Orthorhombic Gd3Co6Sn5 from first principles

The starting structure is that of Dy3Co6Sn5 (Immm), with Dy replaced by Gd.

Method
VASP relaxed the atoms and the lattice in PBE+U, with PBE PAW potentials (Co, Sn_d, Gd), a 520 eV cutoff, Gaussian smearing of 0.1 eV, U = 6 eV on Gd f and 7×7×7 k-points along the computed cell's own vectors. The spins are collinear and spin–orbit coupling is left out, so no moment has an orbital part. An atom's moment is the part within a sphere round it, so the atoms' moments needn't add up to the cell's. In a test, such moments on V to Ni lay typically 0.2 to 0.4 μB from measured ordered moments. In a test, a search of spin orders like the one below ended with antiparallel spins for three in four known antiferromagnets, and with parallel ones for seven in eight ferromagnets.

Computing times, on virtual CPUs of a shared Intel Xeon server
Method | k-points | Work | Runs | Total CPU time
PBE+U (VASP) | 7×7×7 | 1 cell of 14 atoms, relaxed | 6 | 66 h
A total includes any relaxation, mostly from another method's geometry, and further runs for band edges, spin states, other properties or references, whose cells and meshes can differ.

The PBE+U formation energy is against the pure elements, each relaxed by the same method, and has no fitted corrections. In a test on known compounds, such values lay typically 0.05 eV per atom from measured enthalpies, and over 0.18 in one case of ten. It doesn't show whether the crystal is stable against other compounds.

Structure
The crystal is orthorhombic, Immm (No. 71), with a = 4.321 Å, b = 9.759 Å, c = 12.445 Å. These and the sites are of the conventional cell, and the computed one has 14 atoms.

Element | Site | Position | Spin moment in PBE+U (μB)
Co | 8l | 0, 0.2736, 0.1062 | −0.52
Co | 4h | 0, 0.2006, 1/2 | −1.31
Sn | 8l | 0, 0.3400, 0.3221 | 0.01
Sn | 2d | 0, 1/2, 0 | 0.00
Gd | 4i | 0, 0, 0.3175 | 6.94
Gd | 2a | 0, 0, 0 | 6.98

Results
Property | Method and value
Net spin moment of the 14-atom cell | PBE+U gives 17.44 μB
Formation energy | PBE+U gives −0.323 eV/atom
Volume | PBE+U gives 18.74 Å³ per atom

In PBE+U the state given has antiparallel spins that don't cancel, and no gap or one of under 0.1 eV. Its spins started with sizes of 2.5 μB on Co and 7 μB on Gd. The crystal was first relaxed from a start with the spin of Gd opposed to those of the 3d metals, and two other patterns of signs were then tried at that geometry. The first state is the one given. The nearest other had antiparallel spins that cancel, and lay 1 meV per atom of Co or Gd above it. So small a difference leaves the true order open. The relaxation kept the symmetry of the atoms and their starting spins. Any distortions of under 0.02 Å were then averaged out.